Trigonal ScInN2 from first principles

The starting structure is that of ScN (Fm-3m), with half of the Sc replaced by In in one ordered arrangement.

Method
The geometry is from PBE (VASP, 520 eV cutoff) under symmetry constraints. Single-point runs followed with the hybrid HSE06+D3(BJ) (our DFT code) and r2SCAN (our DFT code). Values from the machine-learned potential PET-MAD-S 1.6 follow a separate relaxation.

Computing times, on virtual CPUs of a shared Intel Xeon (Granite Rapids) server
Method | k-points | One run
PBE (VASP) | 10×10×10 | not given
r2SCAN (our DFT code) | 10×10×10 | 53 s on 1 CPU
HSE06+D3(BJ) (our DFT code) | 6×6×6 | 98 s on 1 CPU
PET-MAD-S 1.6 | n/a | under 1 s on 1 CPU
One run is the wall time to compute the 4-atom cell from scratch, at fixed geometry with those k-points, plus any analysis of its bands, orbitals and charges, which differs between methods.

Structure
The crystal is trigonal (R-3m). Its primitive cell in extended XYZ format, in Å:
4
Lattice="0.9485 5.2553 -1.6428 -1.8969 5.2553 0 0.9485 5.2553 1.6428" pbc="T T T"
N 0 11.895 0
N 0 3.871 0
Sc 0 7.883 0
In 0 0 0

Sc has 6 N at 2.27 Å; In has 6 N at 2.35 Å.

Properties
Property | Method and value
Band gap (eV) | PBE gives 1.85, HSE06+D3(BJ) gives 3.04, r2SCAN gives 2.28
Formation energy (eV/atom) | PBE gives −0.767, PET-MAD-S 1.6 gives −1.077
Volume per atom (Å³) | PBE gives 12.28, PET-MAD-S 1.6 gives 11.90
Bulk modulus (GPa) | PET-MAD-S 1.6 gives 193
Harmonic-mean electron mass (m_e) | PBE gives 0.708, r2SCAN gives 0.727
Harmonic-mean hole mass (m_e) | PBE gives 0.42, r2SCAN gives 0.43
Shear modulus (GPa) | PET-MAD-S 1.6 gives 114
Highest TO phonon at Γ (cm⁻¹) | PET-MAD-S 1.6 gives 608

In PBE the gap is indirect; the valence edge is mainly N p; the conduction edge is mainly Sc d.

Stability
At 0 K, PBE in our DFT code finds no imaginary vibration at the zone centre.